Computed properties of CaY3Zr2N6 (C2/m)

The starting structure is a calculated one from the Alexandria database (agm004602164).

Our DFT code relaxed the cell in r2SCAN, with our DFT code's soft PAW datasets, plane waves to 500 eV, Gaussian smearing of 0.1 eV. A copy was also relaxed with PBEsol (our DFT code) and the machine-learned potential PET-OMAD-S.

Computing times, on virtual CPUs of a shared AMD EPYC server
Method | k-points | One run
r2SCAN (our DFT code) | 9×5×9 | 1.9 min on 1 CPU
r2SCAN (VASP) | 9×5×9 | not given
PBEsol (our DFT code) | 9×5×9 | 75 s on 1 CPU
r2SCAN+rVV10+SOC (our DFT code) | 9×5×9 | 94 s on 4 CPUs
MS-PBEl (VASP) | 9×5×9 | not given
HSE12s (our DFT code) | 9×5×9 | 3.3 min on 8 CPUs
HSE06 (our DFT code) | 9×5×9 | 2.3 min on 8 CPUs
PET-OMAD-S | n/a | under 1 s on 1 CPU
One run is the wall time to compute the 12-atom cell from scratch, at fixed geometry with those k-points, plus any analysis of its bands, orbitals and charges, which differs between methods.

The density of states is a broadened average over interpolated bands, and can be 20% or more from the value at the Fermi level itself.

data_CaY3Zr2N6
_symmetry_space_group_name_H-M 'C2/m'
_symmetry_Int_Tables_number 12
_cell_length_a 14.673
_cell_length_b 3.371
_cell_length_c 6.782
_cell_angle_alpha 90
_cell_angle_beta 103.1
_cell_angle_gamma 90
loop_
_atom_site_label
_atom_site_fract_x
_atom_site_fract_y
_atom_site_fract_z
N1 0.1708 0 0.1018
N2 0.171 0 0.5737
N3 0.5106 0 0.2642
Ca1 0 0 0
Y1 0 0 0.5
Y2 0.3348 0 0.1656
Zr1 0.6646 0 0.3321

Property | Method and value
Formation energy (eV/atom) | r2SCAN gives −1.885, PBEsol gives −1.789, PET-OMAD-S gives −1.820
Volume per atom (Å³) | r2SCAN gives 13.61, PBEsol gives 13.30, PET-OMAD-S gives 13.29
Bulk modulus (GPa) | PBEsol gives 187, PET-OMAD-S gives 187
Density of states within 0.4 eV of E_F (states/eV per atom) | r2SCAN gives 0.14, PBEsol gives 0.14
Shear modulus (GPa) | PBEsol gives 138, PET-OMAD-S gives 132
Debye temperature from elasticity (K) | PBEsol gives 667, PET-OMAD-S gives 654

It has no band gap in r2SCAN, and the states at the Fermi level are mainly Y d and Zr d. It has none in HSE12s or HSE06 either.

At 0 K, PBEsol finds no imaginary vibration at the zone centre.